Relaxed structures: MgZr3

Films of MgZr3 were cut with (10-10) or (11-20) faces. Each has the bulk's composition, and bare surfaces. Indices refer to the conventional cell of the ordered crystal (R-3m). On the cubic axes of the simpler crystal in which Mg and Zr aren't told apart, (10-10) is of the type {211} and (11-20) is of the type {110}. The in-plane lattice was held at the bulk's, and all atoms relaxed.

MgZr3 (R-3m), relaxed in PBEsol (Quantum ESPRESSO):
{"group": "R-3m", "cell": {"a": 3.166, "c": 31.013}, "sites": [["Mg", "3a", 0, 0, 0], ["Zr", "3b", 0, 0, 0.5], ["Zr", "6c", 0, 0, 0.2477]]}

The (10-10) surface of MgZr3 (R-3m), 9.1 Å film, relaxed in r2SCAN (VASP):
40
Lattice="3.2137 0 0 0 31.353 0 0 0 21.2316" pbc="T T F"
Zr 0 25.454 6.419
Zr 1.607 28.084 6.636
Zr 1.607 5.536 6.685
Mg 1.607 19.892 6.805
Zr 0 3.006 7.213
Mg 0 10.617 7.217
Zr 1.607 13.944 7.171
Zr 1.607 23.052 7.848
Zr 0 17.281 7.924
Mg 1.607 31.315 7.926
Zr 1.607 7.989 8.564
Zr 1.607 25.929 8.945
Zr 0 28.693 9.102
Zr 0 5.416 9.265
Mg 0 20.602 9.281
Zr 0 12.693 9.352
Zr 1.607 15.405 9.657
Zr 1.607 2.749 9.823
Mg 1.607 10.303 10.547
Zr 0 23.61 10.505
Mg 0 0.148 10.685
Zr 1.607 18.194 10.727
Zr 0 7.702 11.409
Zr 0 26.399 11.575
Zr 1.607 29.111 11.879
Zr 1.607 5.035 11.966
Mg 1.607 21.202 11.95
Zr 1.607 13.111 12.13
Zr 0 15.875 12.286
Zr 0 2.462 12.667
Mg 0 10.489 13.306
Zr 1.607 24.523 13.307
Zr 0 18.752 13.383
Zr 1.607 7.445 14.018
Mg 1.607 31.187 14.014
Zr 0 27.86 14.061
Mg 0 21.912 14.426
Zr 0 4.915 14.546
Zr 0 13.72 14.596
Zr 1.607 16.35 14.812

The (10-10) surface of MgZr3 (R-3m), 9.1 Å film, relaxed in PBEsol (Quantum ESPRESSO):
40
Lattice="3.1664 0 0 0 31.0133 0 0 0 21.2316" pbc="T T F"
Zr 0 25.193 6.428
Zr 1.583 27.812 6.631
Zr 1.583 5.46 6.75
Mg 1.583 19.709 6.728
Zr 0 2.96 7.284
Zr 1.583 13.886 7.304
Mg 0 10.579 7.402
Zr 1.583 22.807 7.821
Mg 1.583 -0.002 7.923
Zr 0 17.165 7.974
Zr 1.583 7.865 8.563
Zr 1.583 25.652 8.873
Zr 0 28.412 9.037
Zr 0 5.356 9.294
Mg 0 20.36 9.254
Zr 0 12.722 9.499
Zr 1.583 15.383 9.731
Zr 1.583 2.713 9.849
Zr 0 23.289 10.431
Mg 1.583 10.226 10.499
Mg 0 0.112 10.733
Zr 1.583 18.062 10.801
Zr 0 7.624 11.382
Zr 0 25.968 11.5
Zr 1.583 28.629 11.733
Zr 1.583 4.981 11.937
Mg 1.583 20.991 11.977
Zr 1.583 12.939 12.195
Zr 0 15.699 12.358
Zr 0 2.473 12.669
Mg 0 10.34 13.309
Zr 1.583 24.186 13.258
Zr 0 18.544 13.411
Mg 1.583 30.772 13.83
Zr 1.583 7.378 13.948
Zr 0 27.465 13.928
Zr 0 4.878 14.482
Mg 0 21.642 14.504
Zr 0 13.539 14.601
Zr 1.583 16.158 14.803

The (11-20) surface of MgZr3 (R-3m), 12.7 Å film, relaxed in r2SCAN (VASP):
32
Lattice="10.6144 -0.0067 0 -0.9696 5.4812 0 0 0 24.0892" pbc="T T F"
Mg -0.485 2.741 6.549
Zr 5.307 -0.003 6.594
Zr 2.524 1.479 6.558
Zr 7.121 3.995 6.558
Mg 0 0 7.975
Zr 7.636 1.345 8.059
Zr 4.822 2.737 8.073
Zr 2.009 4.13 8.059
Zr 2.432 1.357 9.592
Zr 7.212 4.118 9.592
Zr 5.307 -0.003 9.688
Mg -0.485 2.741 9.69
Zr 4.822 2.737 11.212
Mg 0 0 11.251
Zr 7.65 1.376 11.26
Zr 1.995 4.099 11.26
Zr 2.48 1.358 12.829
Mg -0.485 2.741 12.838
Zr 7.165 4.116 12.829
Zr 5.307 -0.003 12.878
Mg 0 0 14.399
Zr 4.822 2.737 14.401
Zr 7.697 1.377 14.497
Zr 1.948 4.097 14.497
Zr 5.307 -0.003 16.017
Zr 2.493 1.389 16.03
Zr 7.151 4.085 16.03
Mg -0.485 2.741 16.114
Mg 0 0 17.54
Zr 7.606 1.255 17.531
Zr 4.822 2.737 17.496
Zr 2.039 4.22 17.531

The (11-20) surface of MgZr3 (R-3m), 12.7 Å film, relaxed in PBEsol (Quantum ESPRESSO):
32
Lattice="10.4982 0.0005 0 -0.9553 5.4006 0 0 0 24.0892" pbc="T T F"
Mg -0.478 2.7 6.535
Zr 5.249 0 6.649
Zr 2.521 1.429 6.682
Zr 7.022 3.972 6.682
Mg 0 0 8.012
Zr 7.547 1.351 8.114
Zr 4.771 2.701 8.122
Zr 1.996 4.05 8.114
Zr 5.249 0 9.704
Zr 2.402 1.329 9.656
Mg -0.478 2.7 9.694
Zr 7.141 4.072 9.656
Zr 4.771 2.701 11.227
Mg 0 0 11.268
Zr 7.557 1.364 11.272
Zr 1.985 4.037 11.272
Zr 2.463 1.337 12.818
Mg -0.478 2.7 12.821
Zr 7.08 4.064 12.818
Zr 5.249 0 12.862
Mg 0 0 14.396
Zr 7.619 1.372 14.433
Zr 4.771 2.701 14.385
Zr 1.924 4.029 14.433
Zr 5.249 0 15.968
Zr 2.474 1.35 15.975
Zr 7.069 4.051 15.975
Mg -0.478 2.7 16.078
Zr 7.5 1.272 17.408
Zr 4.771 2.701 17.44
Zr 2.043 4.13 17.408
Mg 0 0 17.554
